MgMnIn4Se5S3 (P1)

MgMnIn4Se5S3 was derived from MgMnIn4S8 (R3m) by replacing 62.5% of the S by Se in an ordered pattern.

Method
PBEsol: plane-wave DFT (GPAW), gave the structure
PET-OMat-S: machine-learned potential, relaxed for itself
r2SCAN: meta-GGA DFT (VASP), at the PBEsol geometry

Computing times, on virtual CPUs of a shared AMD EPYC server
Method | k-points | One run
PBEsol (GPAW) | 5×5×5 | 10 min on 8 CPUs
r2SCAN (VASP) | 5×5×5 | not given
SCAN+rVV10 (VASP) | 5×5×5 | not given
HSE06 (VASP) | 3×3×3 | not given
PET-OMat-S | n/a | under 1 s on 1 CPU
PBEsol+DMFT (w2dynamics) | 6×6×6 | not given
One run is the wall time to compute the 14-atom cell from scratch, at fixed geometry with those k-points, plus any analysis of its bands, orbitals and charges, which differs between methods. DMFT's k-points and times are for primitive cells, which can have fewer atoms, and one run covers its bands and all the iterations of its loop.

The formation energy's elemental references include antiferromagnetic fcc Mn and the S8 molecule. The spins were started parallel, and another order may lie lower.

Structure
The crystal is triclinic (P1). Its primitive cell in extended XYZ format, in Å:
14
Lattice="3.8976 2.2829 6.316 -3.9013 2.2793 6.3197 -0.005 -4.518 6.302" pbc="T T T"
Mg -3.76 2.162 6.227
Se -0.004 0.016 2.494
Se -0.013 0.036 11.847
Se -0.022 2.121 8.745
Se -0.016 -2.15 5.62
Se 1.806 1.06 5.662
S 1.698 -0.959 8.784
S -1.763 -0.973 8.814
S -1.73 0.998 5.576
Mn -0.074 -0.038 7.163
In -0.036 0.176 14.5
In -2.007 1.188 10.379
In -0.008 -2.284 10.356
In 1.977 1.182 10.353

Properties
Property | PBEsol | PET-OMat-S | r2SCAN
Formation energy (eV/atom) | −0.604 | −0.621 | n/a
Spin moment per atom (μB) | 0.35 | n/a | 0.36
Volume per atom (Å³) | 23.91 | 25.10 | n/a
Bulk modulus (GPa) | n/a | 53 | n/a

It has no band gap in PBEsol, and the states at the Fermi level are mainly Mn d and Se p. PBEsol in the program Quantum ESPRESSO has no result, as it failed a test of convergence. Dynamical mean-field theory (PBEsol+DMFT in w2dynamics; U = 6 eV and J = 0.76 eV on Mn d; a static U of 3 eV on S p and 3 eV on Se p) describes the paramagnet at 600 K. Such results depend on U and J, and a gap is typically 0.6 eV off. The paramagnet is an insulator, whose gap is set by a wide band with few states. It has a gap of about 0.4 eV and unscreened d moments of up to 4.5 μB.

Stability
At 0 K, PET-OMat-S finds no imaginary vibration at the zone centre. Its PBEsol energy of mixing from MgMnIn4S8 and MgMnIn4Se8 in the R3m structure is +12 meV/atom.